Relaxed structures: ZnS

One point defect at a time was put into strained ZnS: S vacancy; Zn vacancy. The perfect cell has 32 atoms. Its lattice was held, and the atoms relaxed.

ZnS (I-4m2), under -1.2% of biaxial strain in the (001) plane, relaxed in PBE (Quantum ESPRESSO):
{"group": "I-4m2", "cell": {"a": 3.804, "c": 5.534}, "sites": [["S", "2d", 0, 0.5, 0.75], ["Zn", "2a", 0, 0, 0]]}

A neutral S vacancy in ZnS (I-4m2), under -1.2% of biaxial strain in the (001) plane, 32-atom cell, relaxed in PBE (Quantum ESPRESSO):
{"group": "I-42m", "cell": {"a": 10.759, "c": 11.069}, "sites": [["S", "2a", 0, 0, 0], ["S", "4c", 0, 0.5, 0], ["S", "8i", 0.2448, 0.2448, 0.5007], ["S", "16j", 0.0007, 0.2457, 0.7463], ["Zn", "8i", 0.1079, 0.1079, 0.6099], ["Zn", "8i", 0.1274, 0.1274, 0.125], ["Zn", "16j", 0.1257, 0.3734, 0.8731]]}

A neutral Zn vacancy in ZnS (I-4m2), under -1.2% of biaxial strain in the (001) plane, 32-atom cell, spin-polarized, relaxed in PBE (Quantum ESPRESSO):
{"group": "I-42m", "cell": {"a": 10.759, "c": 11.069}, "sites": [["S", "8i", 0.1212, 0.1212, 0.3756], ["S", "8i", 0.1261, 0.1261, 0.8756], ["S", "16j", 0.1246, 0.374, 0.6251], ["Zn", "2a", 0, 0, 0], ["Zn", "4c", 0, 0.5, 0], ["Zn", "8i", 0.2451, 0.2451, 0.4977], ["Zn", "16j", 0.003, 0.2471, 0.2515]]}
